Relaxed structures: C4H12CuN2O6

In C4H12CuN2O6, every Cu atom was replaced by Ag or Au. Each began in the structure of C4H12CuN2O6, and the atoms and the lattice relaxed within its symmetry.

C4H12CuN2O6 (C2/c), spin-polarized, relaxed in rVV10 (our DFT code):
{"group": "C2/c", "cell": {"a": 13.917, "b": 5.512, "c": 11.455, "beta": 111.65}, "sites": [["C", "8f", 0.1202, 0.137, 0.1728], ["C", "8f", 0.1212, 0.0778, 0.5888], ["Cu", "4c", 0.25, 0.25, 0], ["H", "8f", 0.0396, 0.2018, 0.1412], ["H", "8f", 0.0578, 0.3598, 0.8955], ["H", "8f", 0.1173, 0.3907, 0.7943], ["H", "8f", 0.1338, 0.3981, 0.4065], ["H", "8f", 0.1418, 0.0673, 0.2691], ["H", "8f", 0.1471, 0.4767, 0.1358], ["N", "8f", 0.1247, 0.4194, 0.8859], ["O", "8f", 0.0765, 0.2703, 0.6043], ["O", "8f", 0.1627, 0.0591, 0.5068], ["O", "8f", 0.189, 0.3283, 0.1708]]}

C4H12CuN2O6 (C2/c), spin-polarized, relaxed in r2SCAN+D3(BJ) (our DFT code):
{"group": "C2/c", "cell": {"a": 13.82, "b": 5.442, "c": 11.353, "beta": 111.23}, "sites": [["C", "8f", 0.1206, 0.1434, 0.1714], ["C", "8f", 0.122, 0.0731, 0.5878], ["Cu", "4c", 0.25, 0.25, 0], ["H", "8f", 0.0403, 0.2088, 0.1397], ["H", "8f", 0.0586, 0.3593, 0.8958], ["H", "8f", 0.118, 0.3891, 0.7945], ["H", "8f", 0.1341, 0.3985, 0.4056], ["H", "8f", 0.1413, 0.0734, 0.2676], ["H", "8f", 0.1482, 0.483, 0.1347], ["N", "8f", 0.1253, 0.4183, 0.8859], ["O", "8f", 0.077, 0.2656, 0.6028], ["O", "8f", 0.1649, 0.0537, 0.5073], ["O", "8f", 0.1893, 0.3332, 0.1685]]}

C4H12CuN2O6 (C2/c), spin-polarized, relaxed in HSE06+D3(BJ) (our DFT code):
{"group": "C2/c", "cell": {"a": 13.763, "b": 5.467, "c": 11.549, "beta": 109.91}, "sites": [["C", "8f", 0.1198, 0.1433, 0.1694], ["C", "8f", 0.1217, 0.0735, 0.5886], ["Cu", "4c", 0.25, 0.25, 0], ["H", "8f", 0.0393, 0.2033, 0.1416], ["H", "8f", 0.0593, 0.3555, 0.8951], ["H", "8f", 0.122, 0.3901, 0.7981], ["H", "8f", 0.1343, 0.402, 0.407], ["H", "8f", 0.1421, 0.0763, 0.2639], ["H", "8f", 0.1442, 0.4831, 0.132], ["N", "8f", 0.1268, 0.4162, 0.887], ["O", "8f", 0.0779, 0.264, 0.6062], ["O", "8f", 0.164, 0.0545, 0.5084], ["O", "8f", 0.1854, 0.3337, 0.1613]]}

C4H12CuN2O6 (C2/c), spin-polarized, relaxed in vdW-DF-C09 (SIESTA):
{"group": "C2/c", "cell": {"a": 13.732, "b": 5.42, "c": 11.125, "beta": 112.55}, "sites": [["C", "8f", 0.1212, 0.1365, 0.1738], ["C", "8f", 0.1223, 0.0861, 0.5887], ["Cu", "4c", 0.25, 0.25, 0], ["H", "8f", 0.0367, 0.205, 0.1364], ["H", "8f", 0.0543, 0.3597, 0.8957], ["H", "8f", 0.1129, 0.3837, 0.7869], ["H", "8f", 0.1338, 0.3923, 0.4045], ["H", "8f", 0.1415, 0.0649, 0.276], ["H", "8f", 0.1483, 0.4807, 0.1356], ["N", "8f", 0.1233, 0.4179, 0.884], ["O", "8f", 0.0769, 0.2839, 0.6056], ["O", "8f", 0.1636, 0.0701, 0.5033], ["O", "8f", 0.1923, 0.3258, 0.1723]]}

C4H12AgN2O6 (C2/c), relaxed in r2SCAN+D3(BJ) (our DFT code):
{"group": "C2/c", "cell": {"a": 14.445, "b": 5.497, "c": 11.548, "beta": 114.3}, "sites": [["Ag", "4d", 0.25, 0.25, 0.5], ["C", "8f", 0.1192, 0.0996, 0.0921], ["C", "8f", 0.1211, 0.1165, 0.6755], ["H", "8f", 0.0422, 0.1766, 0.6445], ["H", "8f", 0.0532, 0.3694, 0.3906], ["H", "8f", 0.1047, 0.4052, 0.2865], ["H", "8f", 0.1259, 0.3877, 0.903], ["H", "8f", 0.143, 0.4549, 0.6377], ["H", "8f", 0.1465, 0.0466, 0.7724], ["N", "8f", 0.1149, 0.4329, 0.3782], ["O", "8f", 0.0758, 0.2885, 0.1081], ["O", "8f", 0.1564, 0.0855, 0.0114], ["O", "8f", 0.1847, 0.3085, 0.673]]}

C4H12AgN2O6 (C2/c), relaxed in HSE06+D3(BJ) (our DFT code):
{"group": "C2/c", "cell": {"a": 14.311, "b": 5.53, "c": 11.731, "beta": 113.02}, "sites": [["Ag", "4c", 0.25, 0.25, 0], ["C", "8f", 0.1186, 0.1057, 0.5937], ["C", "8f", 0.1198, 0.1122, 0.1733], ["H", "8f", 0.0405, 0.1679, 0.1451], ["H", "8f", 0.0541, 0.3671, 0.8904], ["H", "8f", 0.11, 0.4066, 0.7917], ["H", "8f", 0.1279, 0.3915, 0.4066], ["H", "8f", 0.1397, 0.4504, 0.1363], ["H", "8f", 0.1461, 0.0466, 0.2686], ["N", "8f", 0.1175, 0.431, 0.8808], ["O", "8f", 0.0777, 0.2927, 0.615], ["O", "8f", 0.154, 0.093, 0.5123], ["O", "8f", 0.181, 0.303, 0.1658]]}

C4H12AgN2O6 (C2/c), relaxed in vdW-DF-C09 (SIESTA):
{"group": "C2/c", "cell": {"a": 14.333, "b": 5.481, "c": 11.385, "beta": 115.27}, "sites": [["Ag", "4d", 0.25, 0.25, 0.5], ["C", "8f", 0.1203, 0.113, 0.0928], ["C", "8f", 0.1217, 0.1086, 0.6771], ["H", "8f", 0.0385, 0.171, 0.6409], ["H", "8f", 0.049, 0.3689, 0.3896], ["H", "8f", 0.1017, 0.4031, 0.2804], ["H", "8f", 0.1261, 0.3823, 0.9045], ["H", "8f", 0.1429, 0.4526, 0.6384], ["H", "8f", 0.1467, 0.0371, 0.7796], ["N", "8f", 0.1135, 0.4324, 0.377], ["O", "8f", 0.0763, 0.3071, 0.11], ["O", "8f", 0.157, 0.1009, 0.0086], ["O", "8f", 0.1875, 0.301, 0.6763]]}

C4H12AuN2O6 (C2/c), unstable to distortion according to a learned potential, relaxed in r2SCAN+D3(BJ) (our DFT code):
{"group": "C2/c", "cell": {"a": 14.471, "b": 5.511, "c": 11.65, "beta": 115.25}, "sites": [["Au", "4d", 0.25, 0.25, 0.5], ["C", "8f", 0.1159, 0.1108, 0.0981], ["C", "8f", 0.1193, 0.1007, 0.684], ["H", "8f", 0.0398, 0.1591, 0.6534], ["H", "8f", 0.0563, 0.3711, 0.3943], ["H", "8f", 0.1083, 0.4193, 0.2937], ["H", "8f", 0.1291, 0.3851, 0.9138], ["H", "8f", 0.1412, 0.4369, 0.6451], ["H", "8f", 0.1456, 0.0252, 0.7798], ["N", "8f", 0.1193, 0.4369, 0.3858], ["O", "8f", 0.0738, 0.3017, 0.1135], ["O", "8f", 0.1497, 0.0924, 0.0156], ["O", "8f", 0.183, 0.2939, 0.6861]]}

C4H12AuN2O6 (C2/c), unstable to distortion according to a learned potential, relaxed in HSE06+D3(BJ) (our DFT code):
{"group": "C2/c", "cell": {"a": 14.308, "b": 5.536, "c": 11.822, "beta": 113.55}, "sites": [["Au", "4c", 0.25, 0.25, 0], ["C", "8f", 0.115, 0.1169, 0.5997], ["C", "8f", 0.1179, 0.0951, 0.1829], ["H", "8f", 0.0382, 0.1486, 0.1566], ["H", "8f", 0.0573, 0.3699, 0.8933], ["H", "8f", 0.1155, 0.4273, 0.8001], ["H", "8f", 0.1311, 0.3872, 0.4193], ["H", "8f", 0.1366, 0.4318, 0.1433], ["H", "8f", 0.1457, 0.0225, 0.2766], ["N", "8f", 0.1225, 0.4373, 0.8892], ["O", "8f", 0.0744, 0.3059, 0.6189], ["O", "8f", 0.148, 0.0988, 0.517], ["O", "8f", 0.1787, 0.2889, 0.1795]]}

C4H12AuN2O6 (C2/c), unstable to distortion according to a learned potential, relaxed in vdW-DF-C09 (SIESTA):
{"group": "C2/c", "cell": {"a": 14.402, "b": 5.507, "c": 11.477, "beta": 116.45}, "sites": [["Au", "4d", 0.25, 0.25, 0.5], ["C", "8f", 0.1182, 0.1245, 0.099], ["C", "8f", 0.1213, 0.0942, 0.685], ["H", "8f", 0.0375, 0.1539, 0.6495], ["H", "8f", 0.0515, 0.37, 0.3928], ["H", "8f", 0.1032, 0.4134, 0.2856], ["H", "8f", 0.128, 0.3808, 0.9133], ["H", "8f", 0.1417, 0.4366, 0.6452], ["H", "8f", 0.1489, 0.0191, 0.7872], ["N", "8f", 0.1167, 0.4352, 0.3832], ["O", "8f", 0.0756, 0.3194, 0.1166], ["O", "8f", 0.1513, 0.1099, 0.0129], ["O", "8f", 0.1864, 0.2871, 0.6863]]}

C4H12AuN2O6 (C2/c), held on the lattice of C4H12CuN2O6, relaxed in rVV10 (our DFT code):
{"group": "C2/c", "cell": {"a": 13.918, "b": 5.512, "c": 11.454, "beta": 111.64}, "sites": [["Au", "4c", 0.25, 0.25, 0], ["C", "8f", 0.1137, 0.1238, 0.6007], ["C", "8f", 0.1163, 0.0794, 0.1929], ["H", "8f", 0.036, 0.1466, 0.1638], ["H", "8f", 0.0544, 0.3907, 0.8998], ["H", "8f", 0.1113, 0.4248, 0.7953], ["H", "8f", 0.1327, 0.3718, 0.4144], ["H", "8f", 0.1372, 0.0038, 0.7862], ["H", "8f", 0.1479, 0.4156, 0.157], ["N", "8f", 0.121, 0.448, 0.8882], ["O", "8f", 0.0771, 0.3264, 0.6191], ["O", "8f", 0.141, 0.0876, 0.5079], ["O", "8f", 0.1869, 0.2705, 0.2012]]}

C4H12AuN2O6 (C2/c), held on the lattice of C4H12CuN2O6, relaxed in r2SCAN+D3(BJ) (our DFT code):
{"group": "C2/c", "cell": {"a": 13.821, "b": 5.441, "c": 11.358, "beta": 111.25}, "sites": [["Au", "4c", 0.25, 0.25, 0], ["C", "8f", 0.1151, 0.1208, 0.6006], ["C", "8f", 0.1163, 0.0839, 0.1922], ["H", "8f", 0.0364, 0.1537, 0.1607], ["H", "8f", 0.0552, 0.3891, 0.9014], ["H", "8f", 0.1114, 0.4208, 0.796], ["H", "8f", 0.1334, 0.3735, 0.4138], ["H", "8f", 0.1338, 0.0006, 0.7849], ["H", "8f", 0.1506, 0.4192, 0.1589], ["N", "8f", 0.1214, 0.4452, 0.8888], ["O", "8f", 0.0776, 0.3234, 0.6175], ["O", "8f", 0.145, 0.0845, 0.5099], ["O", "8f", 0.1881, 0.2726, 0.2024]]}

C4H12AuN2O6 (C2/c), held on the lattice of C4H12CuN2O6, relaxed in vdW-DF-C09 (SIESTA):
{"group": "C2/c", "cell": {"a": 13.729, "b": 5.421, "c": 11.125, "beta": 112.56}, "sites": [["Au", "4c", 0.25, 0.25, 0], ["C", "8f", 0.1167, 0.1311, 0.5977], ["C", "8f", 0.1171, 0.0794, 0.1909], ["H", "8f", 0.033, 0.1519, 0.1536], ["H", "8f", 0.0497, 0.3861, 0.8976], ["H", "8f", 0.1058, 0.4125, 0.785], ["H", "8f", 0.1314, 0.3705, 0.4097], ["H", "8f", 0.1344, 0.0076, 0.7893], ["H", "8f", 0.1511, 0.4205, 0.1573], ["N", "8f", 0.1182, 0.4414, 0.8834], ["O", "8f", 0.0781, 0.3389, 0.6147], ["O", "8f", 0.1467, 0.0975, 0.5035], ["O", "8f", 0.1913, 0.2685, 0.2038]]}
